Relaxed structures: NbWSSe3

One point defect at a time was put into NbWSSe3: Se-on-S antisite; Nb vacancy. The perfect cell has 24 atoms. Its lattice was held, and the atoms relaxed.

A neutral Se-on-S antisite in NbWSSe3 (P3m1), 24-atom cell, relaxed in r2SCAN+D3(BJ) (VASP):
{"group": "P3m1", "cell": {"a": 6.694, "c": 12.735}, "sites": [["Nb", "1b", "1/3", "2/3", 0.2552], ["Nb", "3d", 0.3488, 0.1744, 0.2569], ["S", "3d", 0.0042, 0.5021, 0.3765], ["Se", "1a", 0, 0, 0.1283], ["Se", "1a", 0, 0, 0.3851], ["Se", "1b", "1/3", "2/3", 0.6184], ["Se", "1b", "1/3", "2/3", 0.8768], ["Se", "3d", 0.0011, 0.5006, 0.1196], ["Se", "3d", 0.3329, 0.1665, 0.8769], ["Se", "3d", 0.3337, 0.1669, 0.6185], ["W", "1a", 0, 0, 0.7475], ["W", "3d", 0.5, 0.0001, 0.7477]]}

A neutral Se-on-S antisite in NbWSSe3 (P3m1), 24-atom cell, relaxed in PBE+D3(BJ) (VASP):
{"group": "P3m1", "cell": {"a": 6.642, "c": 12.468}, "sites": [["Nb", "1b", "1/3", "2/3", 0.2559], ["Nb", "3d", 0.3442, 0.1721, 0.2564], ["S", "3d", 0.0022, 0.5011, 0.38], ["Se", "1a", 0, 0, 0.1223], ["Se", "1a", 0, 0, 0.3899], ["Se", "1b", "1/3", "2/3", 0.614], ["Se", "1b", "1/3", "2/3", 0.8817], ["Se", "3d", 0.001, 0.5005, 0.1158], ["Se", "3d", 0.3329, 0.1664, 0.8818], ["Se", "3d", 0.3338, 0.1669, 0.6142], ["W", "1a", 0, 0, 0.7478], ["W", "3d", 0, 0.5, 0.7481]]}

A neutral Nb vacancy in NbWSSe3 (P3m1), 24-atom cell, relaxed in r2SCAN+D3(BJ) (VASP):
{"group": "P3m1", "cell": {"a": 6.694, "c": 12.735}, "sites": [["Nb", "3d", 0.0162, 0.5081, 0.2669], ["S", "1c", "2/3", "1/3", 0.382], ["S", "3d", 0.1629, 0.3259, 0.3763], ["Se", "1a", 0, 0, 0.6159], ["Se", "1a", 0, 0, 0.8744], ["Se", "1c", "2/3", "1/3", 0.1345], ["Se", "3d", 0.0002, 0.5001, 0.6155], ["Se", "3d", 0.181, 0.3621, 0.1195], ["Se", "3d", 0.5005, 0.0011, 0.8738], ["W", "1c", "2/3", "1/3", 0.7442], ["W", "3d", 0.1667, 0.3334, 0.7448]]}

A neutral Nb vacancy in NbWSSe3 (P3m1), 24-atom cell, relaxed in PBE+D3(BJ) (VASP):
{"group": "P3m1", "cell": {"a": 6.642, "c": 12.468}, "sites": [["Nb", "3d", 0.3474, 0.1737, 0.2667], ["S", "1a", 0, 0, 0.3852], ["S", "3d", 0.009, 0.5045, 0.3793], ["Se", "1a", 0, 0, 0.1297], ["Se", "1b", "1/3", "2/3", 0.6118], ["Se", "1b", "1/3", "2/3", 0.8794], ["Se", "3d", 0.3319, 0.166, 0.8787], ["Se", "3d", 0.3336, 0.1668, 0.6111], ["Se", "3d", 0.512, 0.024, 0.116], ["W", "1a", 0, 0, 0.7444], ["W", "3d", 0.5001, 0.0001, 0.7452]]}
